Relaxed structures: Ti2W

One point defect at a time was put into Ti2W: Ti vacancy; Ti-on-W antisite. The perfect cell has 27 atoms. Its lattice was held, and the atoms relaxed.

Ti2W (P-3m1), relaxed in r2SCAN:
{"group": "P-3m1", "cell": {"a": 4.484, "c": 2.807}, "sites": [["Ti", "2d", "1/3", "2/3", 0.2954], ["W", "1a", 0, 0, 0]]}

Ti2W (P-3m1), relaxed in PBEsol:
{"group": "P-3m1", "cell": {"a": 4.448, "c": 2.777}, "sites": [["Ti", "2d", "1/3", "2/3", 0.2964], ["W", "1a", 0, 0, 0]]}

Ti2W (P-3m1), relaxed in r2SCAN+SOC:
{"group": "P-3m1", "cell": {"a": 4.484, "c": 2.804}, "sites": [["Ti", "2d", "1/3", "2/3", 0.2965], ["W", "1a", 0, 0, 0]]}

A neutral Ti vacancy in Ti2W (P-3m1), 27-atom cell, relaxed in r2SCAN (doubtful: the result may have an error that comes from the set-up or the analysis):
{"group": "R3m", "cell": {"a": 13.452, "c": 8.42}, "sites": [["Ti", "3a", 0, 0, 0.3184], ["Ti", "3a", 0, 0, 0.6604], ["Ti", "9b", 0.2054, 0.1027, 0.1123], ["Ti", "9b", 0.219, 0.4379, 0.4508], ["Ti", "9b", 0.2198, 0.1099, 0.451], ["Ti", "18c", 0.0038, 0.3369, 0.6522], ["W", "9b", 0.1054, 0.5527, 0.8932], ["W", "9b", 0.1094, 0.2188, 0.5655], ["W", "9b", 0.1107, 0.5553, 0.5673]]}

A neutral Ti vacancy in Ti2W (P-3m1), 27-atom cell, relaxed in PBEsol (doubtful: the result may have an error that comes from the set-up or the analysis):
{"group": "R3m", "cell": {"a": 13.344, "c": 8.332}, "sites": [["Ti", "3a", 0, 0, 0.6539], ["Ti", "3a", 0, 0, 0.9944], ["Ti", "9b", 0.2044, 0.1022, 0.4462], ["Ti", "9b", 0.2199, 0.11, 0.7843], ["Ti", "9b", 0.22, 0.4401, 0.7843], ["Ti", "18c", 0.0039, 0.3369, 0.9872], ["W", "9b", 0.1048, 0.5524, 0.2265], ["W", "9b", 0.1082, 0.5541, 0.897], ["W", "9b", 0.1098, 0.2197, 0.8976]]}

A neutral Ti vacancy in Ti2W (P-3m1), 27-atom cell, relaxed in r2SCAN+SOC (doubtful: the result may have an error that comes from the set-up or the analysis):
{"group": "R3m", "cell": {"a": 13.453, "c": 8.412}, "sites": [["Ti", "3a", 0, 0, 0.6533], ["Ti", "3a", 0, 0, 0.997], ["Ti", "9b", 0.2043, 0.1022, 0.4447], ["Ti", "9b", 0.2187, 0.4375, 0.7838], ["Ti", "9b", 0.2196, 0.1098, 0.7837], ["Ti", "18c", 0.004, 0.3369, 0.9866], ["W", "9b", 0.1053, 0.5527, 0.2265], ["W", "9b", 0.1094, 0.2188, 0.8985], ["W", "9b", 0.1111, 0.5555, 0.8994]]}

A neutral Ti-on-W antisite in Ti2W (P-3m1), 27-atom cell, relaxed in r2SCAN:
{"group": "R-3m", "cell": {"a": 13.452, "c": 8.42}, "sites": [["Ti", "3a", 0, 0, 0], ["Ti", "18h", 0.1051, 0.5525, 0.5711], ["Ti", "18h", 0.1105, 0.221, 0.234], ["Ti", "18h", 0.111, 0.222, 0.5678], ["W", "6c", 0, 0, 0.3457], ["W", "18f", 0, 0.3348, 0]]}

A neutral Ti-on-W antisite in Ti2W (P-3m1), 27-atom cell, relaxed in PBEsol:
{"group": "R-3m", "cell": {"a": 13.344, "c": 8.332}, "sites": [["Ti", "3a", 0, 0, 0], ["Ti", "18h", 0.1057, 0.5528, 0.5702], ["Ti", "18h", 0.1105, 0.221, 0.2336], ["Ti", "18h", 0.1111, 0.2222, 0.567], ["W", "6c", 0, 0, 0.3437], ["W", "18f", 0, 0.3345, 0]]}

A neutral Ti-on-W antisite in Ti2W (P-3m1), 27-atom cell, relaxed in r2SCAN+SOC:
{"group": "R-3m", "cell": {"a": 13.453, "c": 8.412}, "sites": [["Ti", "3a", 0, 0, 0], ["Ti", "18h", 0.1051, 0.5526, 0.5707], ["Ti", "18h", 0.1104, 0.2208, 0.2335], ["Ti", "18h", 0.111, 0.2221, 0.5673], ["W", "6c", 0, 0, 0.3453], ["W", "18f", 0, 0.3348, 0]]}
